Crystal record: VPbS2 (P63/mmc)

VPbS2 was modelled from TaPbS2 (P63/mmc) by replacing Ta by V.

Method
The geometry is from r2SCAN (VASP, 500 eV cutoff) under symmetry constraints. Values from PBEsol (VASP) and the machine-learned potential PET-OMAD-S follow a separate relaxation.

Computing times, on virtual CPUs of a shared Intel Xeon server
Method | k-points | One run
r2SCAN (VASP) | 13×13×2 | 3.8 min on 2 CPUs
PBEsol (VASP) | 13×13×2 | 3.6 min on 1 CPU
PET-OMAD-S | n/a | under 1 s on 1 CPU
One run is the wall time to compute the 8-atom cell from scratch, at fixed geometry with those k-points, plus any analysis of its bands, orbitals and charges, which differs between methods.

In a related crystal, the density of states at E_F still moved on a denser k-mesh. The formation energy's elemental references include the S8 molecule. The density of states is a broadened average over interpolated bands, and can be 20% or more from the value at the Fermi level itself.

Structure
The crystal is hexagonal (P63/mmc). Its primitive cell in POSCAR format:
VPbS2
1.0
3.2769 0 0
-1.6385 2.8379 0
0 0 17.3643
S V Pb
4 2 2
Direct
0 0 0.1683
0 0 0.6683
0 0 0.3317
0 0 0.8317
0.6667 0.3333 0.75
0.3333 0.6667 0.25
0 0 0
0 0 0.5

Properties
Method | Formation energy (eV/atom) | Volume per atom (Å³) | Density of states at E_F (states/eV per atom)
r2SCAN | −0.881 | 20.19 | 0.37
PBEsol | −0.832 | 19.48 | 0.35
PET-OMAD-S | −0.842 | 19.41 | n/a

It has no band gap in r2SCAN, and the states at the Fermi level are mainly V d.

Stability
At 0 K, PET-OMAD-S finds a vibration that is very soft or unstable.